Relaxed structures: Co2ZnSi

The outermost plane of Co on both faces of a (110) film of Co2ZnSi was replaced by Fe, Ni or Ir. The film has 24 atoms in its cell. They relaxed, at the in-plane lattice that an earlier step gave it.

A (110) film of Co2ZnSi, about 11 Å thick (on the ordered crystal's own axes), relaxed in PBEsol:
24
Lattice="5.9593 0 0 0 3.8062 0 0 0 22.5288" pbc="T T F"
Zn 0 0 6.429
Si 2.98 0 6.382
Co 1.688 1.903 6.564
Co 4.271 1.903 6.564
Co 1.648 0 8.431
Co 4.311 0 8.431
Zn 0 1.903 8.371
Si 2.98 1.903 8.411
Zn 0 0 10.305
Si 2.98 0 10.314
Co 1.643 1.903 10.313
Co 4.317 1.903 10.313
Co 1.643 0 12.216
Co 4.317 0 12.216
Zn 0 1.903 12.224
Si 2.98 1.903 12.215
Si 2.98 0 14.118
Co 1.648 1.903 14.098
Co 4.311 1.903 14.098
Zn 0 0 14.158
Co 1.688 0 15.965
Co 4.271 0 15.965
Zn 0 1.903 16.099
Si 2.98 1.903 16.146

A (110) film of Co2ZnSi, about 11 Å thick (on the ordered crystal's own axes), relaxed in r2SCAN:
24
Lattice="5.9593 0 0 0 3.8062 0 0 0 22.5288" pbc="T T F"
Zn 0 0 6.416
Si 2.98 0 6.374
Co 1.687 1.903 6.553
Co 4.272 1.903 6.553
Co 1.654 0 8.427
Co 4.305 0 8.427
Zn 0 1.903 8.362
Si 2.98 1.903 8.4
Zn 0 0 10.303
Si 2.98 0 10.314
Co 1.648 1.903 10.311
Co 4.311 1.903 10.311
Co 1.648 0 12.218
Co 4.311 0 12.218
Zn 0 1.903 12.226
Si 2.98 1.903 12.215
Si 2.98 0 14.129
Co 1.654 1.903 14.102
Co 4.305 1.903 14.102
Zn 0 0 14.167
Co 1.687 0 15.976
Co 4.272 0 15.976
Zn 0 1.903 16.113
Si 2.98 1.903 16.155

A (110) film of Co2ZnSi, about 11 Å thick (on the ordered crystal's own axes), with Fe for the outermost Co, spin-polarized, relaxed in PBEsol:
24
Lattice="5.9593 0 0 0 3.8062 0 0 0 22.7644" pbc="T T F"
Zn 0 0 6.531
Si 2.98 0 6.464
Fe 1.66 1.903 6.634
Fe 4.299 1.903 6.634
Co 1.66 0 8.517
Co 4.299 0 8.517
Zn 0 1.903 8.516
Si 2.98 1.903 8.553
Zn 0 0 10.409
Si 2.98 0 10.421
Co 1.644 1.903 10.439
Co 4.315 1.903 10.439
Co 1.644 0 12.326
Co 4.315 0 12.326
Si 2.98 1.903 12.344
Zn 0 1.903 12.355
Zn 0 0 14.248
Si 2.98 0 14.211
Co 1.66 1.903 14.247
Co 4.299 1.903 14.247
Fe 1.66 0 16.131
Fe 4.299 0 16.131
Zn 0 1.903 16.234
Si 2.98 1.903 16.301

A (110) film of Co2ZnSi, about 11 Å thick (on the ordered crystal's own axes), with Fe for the outermost Co, spin-polarized, relaxed in r2SCAN (doubtful):
24
Lattice="5.9593 0 0 0 3.8062 0 0 0 22.7644" pbc="T T F"
Zn 0 0 6.445
Si 2.98 0 6.465
Fe 1.582 1.903 6.547
Fe 4.377 1.903 6.547
Co 1.672 0 8.458
Co 4.287 0 8.458
Zn 0 1.903 8.546
Si 2.98 1.903 8.552
Zn 0 0 10.405
Si 2.98 0 10.409
Co 1.651 1.903 10.435
Co 4.309 1.903 10.435
Co 1.651 0 12.329
Co 4.309 0 12.329
Zn 0 1.903 12.359
Si 2.98 1.903 12.355
Zn 0 0 14.219
Si 2.98 0 14.212
Co 1.672 1.903 14.307
Co 4.287 1.903 14.307
Fe 1.582 0 16.217
Fe 4.377 0 16.217
Zn 0 1.903 16.319
Si 2.98 1.903 16.299

A (110) film of Co2ZnSi, about 11 Å thick (on the ordered crystal's own axes), with Ni for the outermost Co, spin-polarized, relaxed in PBEsol:
24
Lattice="5.9593 0 0 0 3.8062 0 0 0 22.7644" pbc="T T F"
Si 2.98 0 6.493
Zn 0 0 6.591
Ni 1.704 1.903 6.68
Ni 4.256 1.903 6.68
Co 1.656 0 8.532
Co 4.304 0 8.532
Zn 0 1.903 8.482
Si 2.98 1.903 8.562
Zn 0 0 10.412
Si 2.98 0 10.437
Co 1.637 1.903 10.435
Co 4.322 1.903 10.435
Co 1.637 0 12.33
Co 4.322 0 12.33
Si 2.98 1.903 12.328
Zn 0 1.903 12.352
Si 2.98 0 14.203
Co 1.656 1.903 14.232
Co 4.304 1.903 14.232
Zn 0 0 14.282
Ni 1.704 0 16.084
Ni 4.256 0 16.084
Zn 0 1.903 16.173
Si 2.98 1.903 16.271

A (110) film of Co2ZnSi, about 11 Å thick (on the ordered crystal's own axes), with Ir for the outermost Co, relaxed in PBEsol:
24
Lattice="5.9593 0 0 0 3.8062 0 0 0 22.7644" pbc="T T F"
Zn 0 0 5.924
Si 2.98 0 6.352
Ir 1.557 1.903 6.558
Ir 4.403 1.903 6.558
Co 1.66 0 8.537
Co 4.3 0 8.537
Si 2.98 1.903 8.527
Zn 0 1.903 8.56
Zn 0 0 10.415
Si 2.98 0 10.414
Co 1.648 1.903 10.44
Co 4.311 1.903 10.44
Co 1.648 0 12.324
Co 4.311 0 12.324
Zn 0 1.903 12.349
Si 2.98 1.903 12.35
Zn 0 0 14.204
Si 2.98 0 14.238
Co 1.66 1.903 14.227
Co 4.3 1.903 14.227
Ir 1.557 0 16.206
Ir 4.403 0 16.206
Si 2.98 1.903 16.412
Zn 0 1.903 16.84

A (110) film of Co2ZnSi, about 11 Å thick (on the ordered crystal's own axes), with Ir for the outermost Co, relaxed in r2SCAN:
24
Lattice="5.9593 0 0 0 3.8062 0 0 0 22.7644" pbc="T T F"
Zn 0 0 5.855
Si 2.98 0 6.344
Ir 1.555 1.903 6.542
Ir 4.404 1.903 6.542
Co 1.665 0 8.535
Co 4.294 0 8.535
Zn 0 1.903 8.546
Si 2.98 1.903 8.512
Zn 0 0 10.414
Si 2.98 0 10.416
Co 1.654 1.903 10.435
Co 4.305 1.903 10.435
Co 1.654 0 12.329
Co 4.305 0 12.329
Zn 0 1.903 12.35
Si 2.98 1.903 12.348
Zn 0 0 14.218
Co 1.665 1.903 14.229
Co 4.294 1.903 14.229
Si 2.98 0 14.252
Ir 1.555 0 16.222
Ir 4.404 0 16.222
Si 2.98 1.903 16.421
Zn 0 1.903 16.909
